Relaxed structures: NbN

Biaxial strain was applied to NbN in the (11-20) plane. Positive strain is tensile. The atoms and the rest of the lattice relaxed, so that the only stress is the imposed one.

NbN (P63/mmc), -0.5% biaxial strain in the (11-20) plane, relaxed in r2SCAN (our DFT code):
{"group": "Cmcm", "cell": {"a": 2.979, "b": 5.118, "c": 5.552}, "sites": [["N", "4a", 0, 0, 0], ["Nb", "4c", 0, 0.3338, 0.75]]}

NbN (P63/mmc), -0.5% biaxial strain in the (11-20) plane, relaxed in PBEsol (our DFT code):
{"group": "Cmcm", "cell": {"a": 2.968, "b": 5.098, "c": 5.482}, "sites": [["N", "4a", 0, 0, 0], ["Nb", "4c", 0, 0.3339, 0.75]]}

NbN (P63/mmc), -0.5% biaxial strain in the (11-20) plane, relaxed in LDA (GPAW):
{"group": "Cmcm", "cell": {"a": 2.942, "b": 5.053, "c": 5.426}, "sites": [["N", "4a", 0, 0, 0], ["Nb", "4c", 0, 0.3339, 0.75]]}

NbN (P63/mmc), -0.5% biaxial strain in the (11-20) plane, relaxed in mBEEF (VASP):
{"group": "Cmcm", "cell": {"a": 2.964, "b": 5.094, "c": 5.516}, "sites": [["N", "4a", 0, 0, 0], ["Nb", "4c", 0, 0.3337, 0.75]]}

NbN (P63/mmc), -0.5% biaxial strain in the (11-20) plane, relaxed in SCAN (VASP):
{"group": "Cmcm", "cell": {"a": 2.974, "b": 5.108, "c": 5.544}, "sites": [["N", "4a", 0, 0, 0], ["Nb", "4c", 0, 0.3339, 0.75]]}

NbN (P63/mmc), -0.5% biaxial strain in the (11-20) plane, relaxed in HSE06 (our DFT code):
{"group": "Cmcm", "cell": {"a": 2.96, "b": 5.085, "c": 5.516}, "sites": [["N", "4a", 0, 0, 0], ["Nb", "4c", 0, 0.3339, 0.75]]}

NbN (P63/mmc), +0.5% biaxial strain in the (11-20) plane, relaxed in r2SCAN (our DFT code):
{"group": "Cmcm", "cell": {"a": 2.961, "b": 5.17, "c": 5.608}, "sites": [["N", "4a", 0, 0, 0], ["Nb", "4c", 0, 0.3329, 0.25]]}

NbN (P63/mmc), +0.5% biaxial strain in the (11-20) plane, relaxed in PBEsol (our DFT code):
{"group": "Cmcm", "cell": {"a": 2.949, "b": 5.149, "c": 5.537}, "sites": [["N", "4a", 0, 0, 0], ["Nb", "4c", 0, 0.3329, 0.25]]}

NbN (P63/mmc), +0.5% biaxial strain in the (11-20) plane, relaxed in LDA (GPAW):
{"group": "Cmcm", "cell": {"a": 2.923, "b": 5.104, "c": 5.481}, "sites": [["N", "4a", 0, 0, 0], ["Nb", "4c", 0, 0.3329, 0.25]]}

NbN (P63/mmc), +0.5% biaxial strain in the (11-20) plane, relaxed in mBEEF (VASP):
{"group": "Cmcm", "cell": {"a": 2.946, "b": 5.145, "c": 5.572}, "sites": [["N", "4a", 0, 0, 0], ["Nb", "4c", 0, 0.3329, 0.25]]}

NbN (P63/mmc), +0.5% biaxial strain in the (11-20) plane, relaxed in SCAN (VASP):
{"group": "Cmcm", "cell": {"a": 2.955, "b": 5.16, "c": 5.6}, "sites": [["N", "4a", 0, 0, 0], ["Nb", "4c", 0, 0.3328, 0.25]]}

NbN (P63/mmc), +0.5% biaxial strain in the (11-20) plane, relaxed in HSE06 (our DFT code):
{"group": "Cmcm", "cell": {"a": 2.942, "b": 5.136, "c": 5.572}, "sites": [["N", "4a", 0, 0, 0], ["Nb", "4c", 0, 0.333, 0.25]]}

NbN (P63/mmc), +1% biaxial strain in the (11-20) plane, relaxed in r2SCAN (our DFT code):
{"group": "Cmcm", "cell": {"a": 2.951, "b": 5.195, "c": 5.636}, "sites": [["N", "4a", 0, 0, 0], ["Nb", "4c", 0, 0.3325, 0.25]]}

NbN (P63/mmc), +1% biaxial strain in the (11-20) plane, relaxed in PBEsol (our DFT code):
{"group": "Cmcm", "cell": {"a": 2.939, "b": 5.175, "c": 5.565}, "sites": [["N", "4a", 0, 0, 0], ["Nb", "4c", 0, 0.3324, 0.25]]}

NbN (P63/mmc), +1% biaxial strain in the (11-20) plane, relaxed in LDA (GPAW):
{"group": "Cmcm", "cell": {"a": 2.913, "b": 5.129, "c": 5.508}, "sites": [["N", "4a", 0, 0, 0], ["Nb", "4c", 0, 0.3325, 0.25]]}

NbN (P63/mmc), +1% biaxial strain in the (11-20) plane, relaxed in mBEEF (VASP):
{"group": "Cmcm", "cell": {"a": 2.937, "b": 5.171, "c": 5.6}, "sites": [["N", "4a", 0, 0, 0], ["Nb", "4c", 0, 0.3326, 0.25]]}

NbN (P63/mmc), +1% biaxial strain in the (11-20) plane, relaxed in SCAN (VASP):
{"group": "Cmcm", "cell": {"a": 2.946, "b": 5.185, "c": 5.628}, "sites": [["N", "4a", 0, 0, 0], ["Nb", "4c", 0, 0.3323, 0.25]]}

NbN (P63/mmc), +1% biaxial strain in the (11-20) plane, relaxed in HSE06 (our DFT code):
{"group": "Cmcm", "cell": {"a": 2.934, "b": 5.162, "c": 5.599}, "sites": [["N", "4a", 0, 0, 0], ["Nb", "4c", 0, 0.3329, 0.25]]}

NbN (P63/mmc), +1% biaxial strain in the (11-20) plane, other dimensions held, relaxed in r2SCAN (our DFT code):
{"group": "Cmcm", "cell": {"a": 2.97, "b": 5.195, "c": 5.636}, "sites": [["N", "4a", 0, 0, 0], ["Nb", "4c", 0, 0.3329, 0.25]]}

NbN (P63/mmc), +1% biaxial strain in the (11-20) plane, other dimensions held, relaxed in PBEsol (our DFT code):
{"group": "Cmcm", "cell": {"a": 2.958, "b": 5.175, "c": 5.565}, "sites": [["N", "4a", 0, 0, 0], ["Nb", "4c", 0, 0.3328, 0.25]]}

NbN (P63/mmc), +1% biaxial strain in the (11-20) plane, other dimensions held, relaxed in LDA (GPAW):
{"group": "Cmcm", "cell": {"a": 2.932, "b": 5.129, "c": 5.508}, "sites": [["N", "4a", 0, 0, 0], ["Nb", "4c", 0, 0.3329, 0.25]]}

NbN (P63/mmc), +1% biaxial strain in the (11-20) plane, other dimensions held, relaxed in mBEEF (VASP):
{"group": "Cmcm", "cell": {"a": 2.956, "b": 5.171, "c": 5.6}, "sites": [["N", "4a", 0, 0, 0], ["Nb", "4c", 0, 0.3329, 0.25]]}

NbN (P63/mmc), +1% biaxial strain in the (11-20) plane, other dimensions held, relaxed in SCAN (VASP):
{"group": "Cmcm", "cell": {"a": 2.964, "b": 5.185, "c": 5.628}, "sites": [["N", "4a", 0, 0, 0], ["Nb", "4c", 0, 0.3327, 0.25]]}

NbN (P63/mmc), +1% biaxial strain in the (11-20) plane, other dimensions held, relaxed in HSE06 (our DFT code):
{"group": "Cmcm", "cell": {"a": 2.951, "b": 5.162, "c": 5.599}, "sites": [["N", "4a", 0, 0, 0], ["Nb", "4c", 0, 0.333, 0.25]]}
